Triclinic Si2SeS from first principles

Si2SeS was modelled from SiSe (Cmc21) by replacing 50% of the Se by S in an ordered pattern.

The geometry is from r2SCAN+rVV10 (VASP, 450 eV cutoff). Single-point runs followed with the hybrid HSE06 (VASP) and RPA@r2SCAN (VASP). Values from rev-vdW-DF2 (VASP) follow a separate relaxation.

Computing times, on virtual CPUs of a shared AMD EPYC server
Method | k-points | One run
r2SCAN+rVV10 (VASP) | 8×8×6 | 3.7 min on 12 CPUs
rev-vdW-DF2 (VASP) | 8×8×6 | 3.5 min on 2 CPUs
r2SCAN (VASP) | 8×8×6 | 3.2 min on 4 CPUs
mTASK (VASP) | 8×8×6 | 3.6 min on 6 CPUs
TPSSh (VASP) | 4×4×3 | 2.1 min on 16 CPUs
HSE06 (VASP) | 3×3×3 | 3.7 min on 8 CPUs
RPA@r2SCAN (VASP) | n/a | 86 min on 16 CPUs
One run is the wall time to compute the 8-atom cell from scratch, at fixed geometry with those k-points, plus any analysis of its bands, orbitals and charges, which differs between methods. Semilocal runs correct the energies, forces and stresses of HSE06 (VASP) for a coarse k-mesh, and a single run's time leaves them out. The RPA's time for a cell covers about twenty starts of its program, on the primitive cell and several k-meshes, which count as one run.

The formation energy's elemental references include the S8 molecule. The RPA's numerical error is about 5 meV per atom in a crystal with a clear gap and 15 in one without, or at times three times that, so it doesn't resolve smaller differences. The HSE06 k-mesh is coarse, which can put its gap about 0.05 eV off.

Property | r2SCAN+rVV10 | HSE06 | rev-vdW-DF2 | RPA@r2SCAN
Band gap (eV) | 0.43 | 0.91 | 0.52 | n/a
Formation energy (eV/atom) | −0.433 | n/a | −0.375 | −0.458
Volume per atom (Å³) | 23.34 | n/a | 23.25 | n/a
Harmonic-mean electron mass (m_e) | 0.337 | 0.339 | 0.392 | n/a
Harmonic-mean hole mass (m_e) | 0.62 | 0.52 | 0.91 | n/a

In r2SCAN+rVV10 the gap is indirect; the valence edge is mainly Se p, Si p and S p; the conduction edge is mainly Si p.

In RPA@r2SCAN (VASP), at the r2SCAN+rVV10 geometry, this crystal's energy of mixing from SiSe and SiS in the Cmc21 structure is 9.8 meV/atom.

The crystal is triclinic (P1). Its primitive cell in fractional coordinates:
a, b, c = 5.205, 5.221, 7.153 Å; α, β, γ = 80.92°, 98.94°, 81.63°
Si 0.7743 0.7174 0.0936
Si 0.2645 0.2272 0.0934
Si 0.4675 0.5249 0.9066
Si 0.9778 0.0143 0.9065
S 0.1594 0.8048 0.7108
S 0.0474 0.4025 0.2881
Se 0.6472 0.3025 0.6916
Se 0.5576 0.9021 0.3095